Relaxed structures: ScCo2In

One point defect at a time was put into ScCo2In: Sc vacancy; Co vacancy; Sc-on-In antisite. The perfect cell has 32 atoms. Its lattice was held, and the atoms relaxed.

ScCo2In (P4/mmm), relaxed in r2SCAN:
{"group": "P4/mmm", "cell": {"a": 4.246, "c": 3.239}, "sites": [["Co", "2e", 0, 0.5, 0.5], ["In", "1c", 0.5, 0.5, 0], ["Sc", "1a", 0, 0, 0]]}

ScCo2In (P4/mmm), relaxed in PBEsol:
{"group": "P4/mmm", "cell": {"a": 4.206, "c": 3.237}, "sites": [["Co", "2e", 0, 0.5, 0.5], ["In", "1c", 0.5, 0.5, 0], ["Sc", "1a", 0, 0, 0]]}

A neutral Sc vacancy in ScCo2In (P4/mmm), 32-atom cell, relaxed in r2SCAN:
{"group": "I4/mmm", "cell": {"a": 8.492, "c": 12.955}, "sites": [["Co", "16n", 0, 0.2477, 0.3761], ["Co", "16n", 0, 0.2504, 0.1247], ["In", "8f", 0.25, 0.25, 0.25], ["In", "8h", 0.2431, 0.2431, 0], ["Sc", "2b", 0, 0, 0.5], ["Sc", "4c", 0, 0.5, 0], ["Sc", "4d", 0, 0.5, 0.25], ["Sc", "4e", 0, 0, 0.2464]]}

A neutral Sc vacancy in ScCo2In (P4/mmm), 32-atom cell, relaxed in PBEsol:
{"group": "I4/mmm", "cell": {"a": 8.412, "c": 12.946}, "sites": [["Co", "16n", 0, 0.2477, 0.3762], ["Co", "16n", 0, 0.2485, 0.1243], ["In", "8f", 0.25, 0.25, 0.25], ["In", "8h", 0.2436, 0.2436, 0], ["Sc", "2b", 0, 0, 0.5], ["Sc", "4c", 0, 0.5, 0], ["Sc", "4d", 0, 0.5, 0.25], ["Sc", "4e", 0, 0, 0.2473]]}

A neutral Co vacancy in ScCo2In (P4/mmm), 32-atom cell, relaxed in r2SCAN:
{"group": "Immm", "cell": {"a": 8.492, "b": 8.492, "c": 12.955}, "sites": [["Co", "2b", 0, 0.5, 0.5], ["Co", "2c", 0, 0, 0.5], ["Co", "2d", 0, 0.5, 0], ["Co", "4i", 0, 0, 0.25], ["Co", "4j", 0, 0.5, 0.2515], ["Co", "8k", 0.25, 0.25, 0.25], ["Co", "8n", 0.2458, 0.2439, 0.5], ["In", "8l", 0, 0.2476, 0.1225], ["In", "8l", 0, 0.2499, 0.3742], ["Sc", "8m", 0.2492, 0, 0.1235], ["Sc", "8m", 0.2496, 0.5, 0.126]]}

A neutral Co vacancy in ScCo2In (P4/mmm), 32-atom cell, relaxed in PBEsol:
{"group": "Immm", "cell": {"a": 8.412, "b": 8.412, "c": 12.946}, "sites": [["Co", "2b", 0, 0.5, 0.5], ["Co", "2c", 0, 0, 0.5], ["Co", "2d", 0, 0.5, 0], ["Co", "4i", 0, 0, 0.2493], ["Co", "4j", 0, 0.5, 0.2515], ["Co", "8k", 0.25, 0.25, 0.25], ["Co", "8n", 0.2455, 0.2435, 0.5], ["In", "8l", 0, 0.2475, 0.1222], ["In", "8l", 0, 0.2498, 0.374], ["Sc", "8m", 0.2494, 0.5, 0.1262], ["Sc", "8m", 0.2496, 0, 0.1234]]}

A neutral Sc-on-In antisite in ScCo2In (P4/mmm), 32-atom cell, relaxed in r2SCAN:
{"group": "I4/mmm", "cell": {"a": 8.492, "c": 12.955}, "sites": [["Co", "16n", 0, 0.2491, 0.1261], ["Co", "16n", 0, 0.2522, 0.3779], ["In", "2a", 0, 0, 0], ["In", "4c", 0, 0.5, 0], ["In", "4d", 0, 0.5, 0.25], ["In", "4e", 0, 0, 0.255], ["Sc", "2b", 0, 0, 0.5], ["Sc", "8f", 0.25, 0.25, 0.25], ["Sc", "8h", 0.2468, 0.2468, 0]]}

A neutral Sc-on-In antisite in ScCo2In (P4/mmm), 32-atom cell, relaxed in PBEsol:
{"group": "I4/mmm", "cell": {"a": 8.412, "c": 12.946}, "sites": [["Co", "16n", 0, 0.2486, 0.1262], ["Co", "16n", 0, 0.2525, 0.378], ["In", "2a", 0, 0, 0], ["In", "4c", 0, 0.5, 0], ["In", "4d", 0, 0.5, 0.25], ["In", "4e", 0, 0, 0.2556], ["Sc", "2b", 0, 0, 0.5], ["Sc", "8f", 0.25, 0.25, 0.25], ["Sc", "8h", 0.247, 0.247, 0]]}
